Computed properties of LiAlPb2O6 (Pmm2)

LiAlPb2O6 was built from LiAlZr2O6 (Pmm2; itself made from PbTiO3 by substitution) by replacing Zr by Sn, then replacing Sn by Pb.

How was it computed?
The geometry is from PBE (VASP, 520 eV cutoff) under symmetry constraints. Values from the machine-learned potential SevenNet-0 follow a separate relaxation.

Computing times, on virtual CPUs of a shared server
Method | k-points | One run
PBE (VASP) | 10×3×8 | 3.3 min on 1 CPU
SCAN (VASP) | 10×3×8 | 3.4 min on 2 CPUs
SevenNet-0 | n/a | 1.3 s on 1 CPU
One run is the wall time to compute the 10-atom cell from scratch, at fixed geometry with those k-points, plus any analysis of its bands, orbitals and charges, which differs between methods.

A machine-learned potential finds that this structure, once disturbed, distorts and gains at least 149 meV per atom.

Where are the atoms?
The crystal is orthorhombic (Pmm2). Its primitive cell in POSCAR format:
LiAlPb2O6
1.0
3.3679 0 0
0 10.1292 0
0 0 4.1174
Li O Al Pb
1 6 1 2
Direct
0 0.5 0.9302
0.5 0 0.8458
0 0.1479 0.4477
0.5 0.347 0.947
0.5 0.5 0.4574
0 0.8521 0.4477
0.5 0.653 0.947
0 0 0.7083
0.5 0.2817 0.4443
0.5 0.7183 0.4443

What does the calculation predict?
Method | Formation energy (eV/atom) | Volume per atom (Å³)
PBE | −1.309 | 14.05
SevenNet-0 | −1.329 | 13.96

It has no band gap in PBE, and the states at the Fermi level are mainly O p.

What is known of its stability?
At 0 K, SevenNet-0 finds it unstable, with imaginary vibration at the zone centre (down to 190i cm⁻¹).